Relaxed structures: TiIr3

In TiIr3, every Ti atom was replaced by Zr or Nb. Each began in the structure of TiIr3, and the atoms and the lattice relaxed within its symmetry.

TiIr3 (Pm-3m), relaxed in vdW-DF2 (SIESTA):
{"group": "Pm-3m", "cell": {"a": 3.972}, "sites": [["Ir", "3c", 0, 0.5, 0.5], ["Ti", "1a", 0, 0, 0]]}

ZrIr3 (Pm-3m), relaxed in vdW-DF2 (SIESTA):
{"group": "Pm-3m", "cell": {"a": 4.076}, "sites": [["Ir", "3c", 0, 0.5, 0.5], ["Zr", "1a", 0, 0, 0]]}

NbIr3 (Pm-3m), relaxed in vdW-DF2 (SIESTA):
{"group": "Pm-3m", "cell": {"a": 4.013}, "sites": [["Ir", "3c", 0, 0.5, 0.5], ["Nb", "1a", 0, 0, 0]]}

ZrIr3 (Pm-3m), held on the lattice of TiIr3, relaxed in PBEsol (VASP):
{"group": "Pm-3m", "cell": {"a": 3.834}, "sites": [["Ir", "3c", 0, 0.5, 0.5], ["Zr", "1a", 0, 0, 0]]}

ZrIr3 (Pm-3m), held on the lattice of TiIr3, relaxed in vdW-DF2 (SIESTA):
{"group": "Pm-3m", "cell": {"a": 3.972}, "sites": [["Ir", "3c", 0, 0.5, 0.5], ["Zr", "1a", 0, 0, 0]]}
